Crystal record: Ti3Zr3N4 (Cm)

This crystal was built from Hf3Zr3N4 (Cm; itself made from Hf3N2 by substitution) by replacing Hf by Ti.

We optimised the atoms and lattice with plane-wave PBEsol in VASP, keeping the symmetry. We then ran LAK (VASP) on the result. For comparison we relaxed it with the machine-learned potential PET-OMat-S.

Computing times, on virtual CPUs of a shared server
Method | k-points | One run
PBEsol (VASP) | 10×6×10 | 3.1 min on 6 CPUs
LAK (VASP) | 10×6×10 | 4.9 min on 8 CPUs
PET-OMat-S | n/a | under 1 s on 1 CPU
One run is the wall time to compute the 10-atom cell from scratch, at fixed geometry with those k-points, plus any analysis of its bands, orbitals and charges, which differs between methods.

The density of states is a broadened average over interpolated bands, and can be 20% or more from the value at the Fermi level itself.

Monoclinic, Cm (No. 8), with a = 15.528 Å, b = 3.089 Å, c = 5.386 Å, β = 99.3°
N 2a (0.9166, 0, 0.302), 2a (0.7456, 0, 0.225), 2a (0.4251, 0, 0.833), 2a (0.2451, 0, 0.749)
Zr 2a (0.1639, 0, 0.366), 2a (0.5023, 0, 0.517), 2a (0.8342, 0, 0.610)
Ti 2a (0.9897, 0, 0.023), 2a (0.3339, 0, 0.112), 2a (0.6767, 0, 0.873)

At 0 K, PET-OMat-S finds almost no stiffness against one strain.

Property | PBEsol | PET-OMat-S | LAK
Formation energy (eV/atom) | −1.509 | −1.397 | n/a
Volume per atom (Å³) | 12.75 | 13.18 | n/a
Density of states within 0.4 eV of E_F (states/eV per atom) | 0.62 | n/a | 0.52

It has no band gap in PBEsol, and the states at the Fermi level are mainly Ti d and Zr d.